Relaxed structures: Ga2SeS

Biaxial strain was applied to a sheet of Ga2SeS in its plane. Positive strain is tensile. Only the atoms relaxed in the strained cells.

A sheet of Ga2SeS, +1% biaxial strain in its plane, relaxed in PBE (GPAW):
4
Lattice="1.8828 3.2612 0 -3.7657 0 0 0 0 17.7105" pbc="T T F"
S -1.883 1.087 6.497
Ga 0 0 7.533
Ga 0 0 10.011
Se -1.883 1.087 11.215

A sheet of Ga2SeS, +2% biaxial strain in its plane, relaxed in PBE (GPAW):
4
Lattice="1.9015 3.2935 0 -3.803 0 0 0 0 17.7105" pbc="T T F"
S -1.901 1.098 6.515
Ga 0 0 7.532
Ga 0 0 10.011
Se -1.901 1.098 11.198

A sheet of Ga2SeS, +4% biaxial strain in its plane, relaxed in PBE (GPAW):
4
Lattice="1.9388 3.358 0 -3.8775 0 0 0 0 17.7105" pbc="T T F"
S -1.939 1.119 6.552
Ga 0 0 7.529
Ga 0 0 10.012
Se -1.939 1.119 11.163
